Relaxed structures: Al4P3As

Films of Al4P3As with (010) faces were cut to different thicknesses. Each has the bulk's composition, and bare surfaces. Indices refer to the conventional cell of the ordered crystal (Cm). On the cubic axes of the simpler crystal in which P and As aren't told apart, (010) is of the type {110}. The in-plane lattice was held at the bulk's, and all atoms relaxed.

The (010) surface of Al4P3As (Cm), 3.9 Å film, relaxed in r2SCAN (VASP):
16
Lattice="6.763 0.0001 0 -2.2557 12.7516 0 0 0 14.9662" pbc="T T F"
As 5.816 4.116 6.175
P 1.317 0.897 6.379
P 3.557 7.333 6.374
P 1.312 10.488 6.41
Al 0.967 3.04 7.186
Al 5.447 6.275 7.196
Al 3.185 9.435 7.278
Al 0.936 12.611 7.264
Al 4.313 3.059 7.688
Al 2.064 6.235 7.702
Al -0.161 9.416 7.78
Al 4.319 12.651 7.77
P 4.685 0.958 8.592
P 2.44 4.112 8.556
P 0.189 7.273 8.587
As 4.689 10.491 8.791

The (010) surface of Al4P3As (Cm), 3.9 Å film, relaxed in PBE (VASP):
16
Lattice="6.8099 0 0 -2.2715 12.84 0 0 0 14.9662" pbc="T T F"
As 5.859 4.146 6.138
P 1.329 0.903 6.357
P 3.582 7.388 6.354
P 1.323 10.561 6.39
Al 0.973 3.059 7.192
Al 5.481 6.318 7.204
Al 3.205 9.499 7.291
Al 0.94 12.695 7.273
Al 4.34 3.079 7.675
Al 2.076 6.275 7.693
Al -0.163 9.479 7.774
Al 4.345 12.738 7.762
P 4.718 0.968 8.612
P 2.459 4.141 8.576
P 0.193 7.323 8.609
As 4.724 10.566 8.828

The (010) surface of Al4P3As (Cm), 5.9 Å film, relaxed in r2SCAN (VASP):
24
Lattice="6.763 0.0001 0 -2.2557 12.7516 0 0 0 16.9324" pbc="T T F"
As 5.625 3.974 6.248
P 1.177 0.813 6.369
P 3.359 7.168 6.37
P 1.123 10.369 6.357
Al 1.005 3.062 6.874
Al 5.444 6.295 6.879
Al 3.167 9.42 6.853
Al 0.971 12.62 6.895
Al 0.197 0.189 8.466
P 4.665 0.901 8.466
Al 4.666 3.299 8.466
P 2.407 4.091 8.466
Al 2.409 6.49 8.466
P 0.139 7.274 8.466
Al 0.22 9.671 8.466
As 4.658 10.476 8.466
Al 0.971 12.62 10.038
Al 1.005 3.062 10.059
Al 5.444 6.295 10.053
Al 3.167 9.42 10.079
P 1.177 0.813 10.563
P 3.359 7.168 10.563
P 1.123 10.369 10.575
As 5.625 3.974 10.685

The (010) surface of Al4P3As (Cm), 5.9 Å film, relaxed in PBE (VASP):
24
Lattice="6.8099 0 0 -2.2715 12.84 0 0 0 16.9324" pbc="T T F"
As 5.657 3.997 6.213
P 1.183 0.815 6.342
P 3.374 7.212 6.344
P 1.123 10.438 6.329
Al 1.011 3.079 6.879
Al 5.474 6.338 6.886
Al 3.181 9.48 6.858
Al 0.973 12.703 6.902
Al 0.212 0.207 8.466
P 4.706 0.914 8.466
Al 4.711 3.33 8.466
P 2.434 4.125 8.466
Al 2.436 6.542 8.466
P 0.149 7.329 8.466
Al 0.24 9.744 8.466
As 4.701 10.556 8.466
Al 5.474 6.338 10.047
Al 0.973 12.703 10.031
Al 1.011 3.079 10.053
Al 3.181 9.48 10.075
P 1.183 0.815 10.59
P 3.374 7.212 10.589
P 1.123 10.438 10.603
As 5.657 3.997 10.719

The (010) surface of Al4P3As (Cm), 7.9 Å film, relaxed in r2SCAN (VASP):
32
Lattice="6.763 0.0001 0 -2.2557 12.7516 0 0 0 18.8986" pbc="T T F"
As 5.624 3.98 6.211
P 1.121 10.363 6.349
P 1.162 0.81 6.38
P 3.367 7.165 6.378
Al 0.942 3.034 6.983
Al 5.411 6.257 6.988
Al 3.128 9.391 6.957
Al 0.912 12.578 7.003
Al 4.583 3.243 8.315
Al 0.111 0.136 8.371
Al 2.36 6.445 8.379
Al 0.159 9.623 8.362
P 4.604 0.867 8.512
P 2.359 4.059 8.522
P 0.112 7.248 8.514
As 4.614 10.438 8.526
P 1.24 0.872 10.385
As 5.742 4.062 10.373
P 3.476 7.243 10.387
P 1.231 10.435 10.377
Al 3.488 0.069 10.52
Al 1.287 3.247 10.536
Al -1.017 6.512 10.527
Al 3.455 9.619 10.583
Al 4.255 3.016 11.941
Al 2.04 6.202 11.895
Al -0.186 9.41 11.916
Al 4.283 12.633 11.91
P 4.495 0.789 12.52
P 2.249 3.987 12.55
P 0.034 7.186 12.519
As 4.496 10.356 12.688

The (010) surface of Al4P3As (Cm), 7.9 Å film, relaxed in PBE (VASP):
32
Lattice="6.8099 0 0 -2.2715 12.84 0 0 0 18.8986" pbc="T T F"
As 5.659 4.005 6.163
P 1.167 0.814 6.348
P 3.385 7.21 6.349
P 1.123 10.431 6.314
Al 0.941 3.05 6.99
Al 5.44 6.295 6.996
Al 3.139 9.45 6.962
Al 0.91 12.657 7.01
Al 4.618 3.268 8.296
Al 0.118 0.148 8.363
Al 2.382 6.494 8.373
Al 0.172 9.692 8.353
P 4.64 0.877 8.509
P 2.381 4.092 8.521
P 0.12 7.302 8.513
As 4.652 10.515 8.531
P 1.256 0.882 10.386
As 5.788 4.095 10.367
P 3.505 7.297 10.39
P 1.246 10.512 10.377
Al 3.518 0.074 10.526
Al 1.308 3.272 10.545
Al -1.018 6.568 10.535
Al 3.482 9.688 10.603
Al 4.275 3.03 11.936
Al 2.045 6.237 11.888
Al -0.195 9.47 11.909
Al 4.304 12.715 11.903
P 4.521 0.79 12.55
P 2.259 4.011 12.585
P 0.031 7.234 12.55
As 4.523 10.425 12.736

The (010) surface of Al4P3As (Cm), 9.8 Å film, relaxed in r2SCAN (VASP):
40
Lattice="6.763 0.0001 0 -2.2557 12.7516 0 0 0 20.8648" pbc="T T F"
As 5.597 3.959 6.236
P 1.14 0.791 6.404
P 3.333 7.138 6.399
P 1.084 10.343 6.374
Al 3.101 9.373 6.927
Al 0.926 3.019 6.968
Al 5.386 6.242 6.978
Al 0.896 12.564 6.996
Al 0.108 0.131 8.421
Al 4.579 3.237 8.366
Al 2.342 6.434 8.423
Al 0.141 9.617 8.413
P 4.604 0.861 8.489
P 2.355 4.055 8.486
P 0.098 7.242 8.491
As 4.603 10.435 8.461
Al 3.471 0.053 10.432
P 1.211 0.848 10.432
Al 1.265 3.23 10.432
As 5.696 4.024 10.432
Al -1.062 6.489 10.432
P 3.417 7.203 10.432
Al 3.408 9.587 10.432
P 1.178 10.406 10.432
Al 0.108 0.131 12.444
P 4.604 0.861 12.376
P 2.355 4.055 12.379
Al 2.342 6.434 12.442
P 0.098 7.242 12.374
As 4.603 10.435 12.404
Al 4.579 3.237 12.499
Al 0.141 9.617 12.452
Al 0.926 3.019 13.897
Al 5.386 6.242 13.887
Al 3.101 9.373 13.938
Al 0.896 12.564 13.869
P 1.14 0.791 14.461
P 3.333 7.138 14.466
P 1.084 10.343 14.49
As 5.597 3.959 14.629

The (010) surface of Al4P3As (Cm), 9.8 Å film, relaxed in PBE (VASP):
40
Lattice="6.8099 0 0 -2.2715 12.84 0 0 0 20.8648" pbc="T T F"
As 5.63 3.982 6.185
P 1.083 10.41 6.334
P 1.143 0.793 6.367
P 3.349 7.181 6.362
Al 3.11 9.43 6.92
Al 0.926 3.034 6.966
Al 5.414 6.281 6.978
Al 0.893 12.642 6.996
Al 4.614 3.262 8.345
Al 0.114 0.142 8.407
Al 2.364 6.482 8.411
Al 0.152 9.685 8.399
As 4.641 10.513 8.447
P 4.639 0.871 8.478
P 2.377 4.087 8.475
P 0.105 7.295 8.481
Al 3.499 0.055 10.432
P 1.225 0.857 10.432
Al 1.284 3.253 10.432
As 5.739 4.052 10.432
Al -1.066 6.54 10.432
P 3.443 7.255 10.432
Al 3.431 9.653 10.432
P 1.189 10.481 10.432
P 4.639 0.871 12.387
P 2.377 4.087 12.39
P 0.105 7.295 12.384
As 4.641 10.513 12.418
Al 0.114 0.142 12.457
Al 4.614 3.262 12.52
Al 2.364 6.482 12.454
Al 0.152 9.685 12.466
Al 0.926 3.034 13.899
Al 5.414 6.281 13.887
Al 3.11 9.43 13.945
Al 0.893 12.642 13.869
P 1.143 0.793 14.498
P 3.349 7.181 14.503
P 1.083 10.41 14.53
As 5.63 3.982 14.679
